Relaxed structures: CdHgS2

In CdHgS2, every Hg atom was replaced by Zn or Pb. Each began in the structure of CdHgS2, and the atoms and the lattice relaxed within its symmetry.

CdPbS2 (P-4m2), unstable to distortion according to a learned potential, relaxed in PBEsol (VASP):
{"group": "P-4m2", "cell": {"a": 4.315, "c": 6.334}, "sites": [["Cd", "1a", 0, 0, 0], ["Pb", "1c", 0.5, 0.5, 0.5], ["S", "2g", 0, 0.5, 0.7857]]}

CdPbS2 (P-4m2), held on the lattice of CdHgS2, relaxed in PBEsol (VASP):
{"group": "P-4m2", "cell": {"a": 4.151, "c": 5.841}, "sites": [["Cd", "1a", 0, 0, 0], ["Pb", "1c", 0.5, 0.5, 0.5], ["S", "2g", 0, 0.5, 0.7883]]}
